Crystal record: Hf3CP2 (Immm)

This crystal was derived from Hf3CN2 (Immm) by replacing N by P.

The geometry is from r2SCAN (our DFT code, 500 eV cutoff) under symmetry constraints. Single-point runs followed with RPA@r2SCAN (VASP). Values from PBEsol (our DFT code) and the machine-learned potential MACE-MPA-0 follow a separate relaxation.

Computing times, on virtual CPUs of a shared AMD EPYC server
Method | k-points | One run
r2SCAN (our DFT code) | 12×12×12 | 1.8 min on 1 CPU
r2SCAN (VASP) | 12×12×12 | not given
PBEsol (our DFT code) | 12×12×12 | 80 s on 1 CPU
r2SCAN (our DFT code, second run) | 12×12×12 | 1.7 min on 1 CPU
OFR2 (VASP) | 12×12×12 | not given
HSE06 (our DFT code) | 10×10×10 | 59 s on 12 CPUs
RPA@r2SCAN (VASP) | n/a | not given
MACE-MPA-0 | n/a | under 1 s on 1 CPU
One run is the wall time to compute the 6-atom cell from scratch, at fixed geometry with those k-points, plus any analysis of its bands, orbitals and charges, which differs between methods. The RPA's time for a cell covers about twenty starts of its program, on the primitive cell and several k-meshes, which count as one run.

The formation energy's elemental references include diamond-cubic C and orthorhombic P. The RPA's numerical error is about 5 meV per atom in a crystal with a clear gap and 15 in one without, or at times three times that, so it doesn't resolve smaller differences. The density of states is a broadened average over interpolated bands, and can be 20% or more from the value at the Fermi level itself.

Property | r2SCAN | PBEsol | RPA@r2SCAN | MACE-MPA-0
Formation energy (eV/atom) | −1.206 | −1.125 | −1.120 | −1.103
Volume per atom (Å³) | 16.11 | 15.71 | n/a | 15.90
Bulk modulus (GPa) | n/a | 171 | n/a | 138
Density of states at E_F (states/eV per atom) | 0.33 | 0.35 | n/a | n/a
Shear modulus (GPa) | n/a | 102 | n/a | 82
Debye temperature from elasticity (K) | n/a | 407 | n/a | 366
Highest phonon at Γ (cm⁻¹) | 511 | 530 | n/a | 423

It has no band gap in r2SCAN, and the states at the Fermi level are mainly Hf d. It has none in HSE06 either.

At 0 K, r2SCAN finds no imaginary vibration at the zone centre.

The crystal is orthorhombic, Immm (No. 71), with a = 3.483 Å, b = 5.068 Å, c = 10.950 Å. Its sites are C 2d (0, 1/2, 0); P 4j (1/2, 0, 0.1739); Hf 2a (0, 0, 0), 4i (0, 0, 0.3597).